Relaxed structures: Zr2MoRh

In Zr2MoRh, every Rh atom was replaced by Cu, Ru or Pt. Each began in the structure of Zr2MoRh, and the atoms and the lattice relaxed within its symmetry.

Zr2MoRh (Fm-3m), relaxed in LDA (VASP):
{"group": "Fm-3m", "cell": {"a": 6.481}, "sites": [["Mo", "4a", 0, 0, 0], ["Rh", "4b", 0, 0, 0.5], ["Zr", "8c", 0.25, 0.25, 0.25]]}

Zr2MoRh (Fm-3m), relaxed in mBEEF (VASP):
{"group": "Fm-3m", "cell": {"a": 6.559}, "sites": [["Mo", "4a", 0, 0, 0], ["Rh", "4b", 0, 0, 0.5], ["Zr", "8c", 0.25, 0.25, 0.25]]}

Zr2MoRh (Fm-3m), relaxed in r2SCAN+rVV10+SOC (our DFT code):
{"group": "Fm-3m", "cell": {"a": 6.568}, "sites": [["Mo", "4a", 0, 0, 0], ["Rh", "4b", 0, 0, 0.5], ["Zr", "8c", 0.25, 0.25, 0.25]]}

Zr2MoRh (Fm-3m), relaxed in HSE06 (our DFT code):
{"group": "Fm-3m", "cell": {"a": 6.563}, "sites": [["Mo", "4a", 0, 0, 0], ["Rh", "4b", 0, 0, 0.5], ["Zr", "8c", 0.25, 0.25, 0.25]]}

Zr2MoCu (Fm-3m), relaxed in LDA (VASP):
{"group": "Fm-3m", "cell": {"a": 6.483}, "sites": [["Cu", "4b", 0, 0, 0.5], ["Mo", "4a", 0, 0, 0], ["Zr", "8c", 0.25, 0.25, 0.25]]}

Zr2MoCu (Fm-3m), relaxed in r2SCAN+rVV10+SOC (our DFT code):
{"group": "Fm-3m", "cell": {"a": 6.574}, "sites": [["Cu", "4b", 0, 0, 0.5], ["Mo", "4a", 0, 0, 0], ["Zr", "8c", 0.25, 0.25, 0.25]]}

Zr2MoRu (Fm-3m), relaxed in PBEsol (our DFT code):
{"group": "Fm-3m", "cell": {"a": 6.522}, "sites": [["Mo", "4a", 0, 0, 0], ["Ru", "4b", 0, 0, 0.5], ["Zr", "8c", 0.25, 0.25, 0.25]]}

Zr2MoRu (Fm-3m), relaxed in LDA (VASP):
{"group": "Fm-3m", "cell": {"a": 6.478}, "sites": [["Mo", "4a", 0, 0, 0], ["Ru", "4b", 0, 0, 0.5], ["Zr", "8c", 0.25, 0.25, 0.25]]}

Zr2MoRu (Fm-3m), relaxed in r2SCAN+rVV10+SOC (our DFT code):
{"group": "Fm-3m", "cell": {"a": 6.563}, "sites": [["Mo", "4a", 0, 0, 0], ["Ru", "4b", 0, 0, 0.5], ["Zr", "8c", 0.25, 0.25, 0.25]]}

Zr2MoRu (Fm-3m), relaxed in HSE06 (our DFT code):
{"group": "Fm-3m", "cell": {"a": 6.55}, "sites": [["Mo", "4a", 0, 0, 0], ["Ru", "4b", 0, 0, 0.5], ["Zr", "8c", 0.25, 0.25, 0.25]]}

Zr2MoPt (Fm-3m), relaxed in PBEsol (our DFT code):
{"group": "Fm-3m", "cell": {"a": 6.58}, "sites": [["Mo", "4a", 0, 0, 0], ["Pt", "4b", 0, 0, 0.5], ["Zr", "8c", 0.25, 0.25, 0.25]]}

Zr2MoPt (Fm-3m), relaxed in LDA (VASP):
{"group": "Fm-3m", "cell": {"a": 6.54}, "sites": [["Mo", "4a", 0, 0, 0], ["Pt", "4b", 0, 0, 0.5], ["Zr", "8c", 0.25, 0.25, 0.25]]}

Zr2MoPt (Fm-3m), relaxed in mBEEF (VASP):
{"group": "Fm-3m", "cell": {"a": 6.599}, "sites": [["Mo", "4a", 0, 0, 0], ["Pt", "4b", 0, 0, 0.5], ["Zr", "8c", 0.25, 0.25, 0.25]]}

Zr2MoPt (Fm-3m), relaxed in r2SCAN+rVV10+SOC (our DFT code):
{"group": "Fm-3m", "cell": {"a": 6.616}, "sites": [["Mo", "4a", 0, 0, 0], ["Pt", "4b", 0, 0, 0.5], ["Zr", "8c", 0.25, 0.25, 0.25]]}

Zr2MoPt (Fm-3m), relaxed in HSE06 (our DFT code):
{"group": "Fm-3m", "cell": {"a": 6.619}, "sites": [["Mo", "4a", 0, 0, 0], ["Pt", "4b", 0, 0, 0.5], ["Zr", "8c", 0.25, 0.25, 0.25]]}
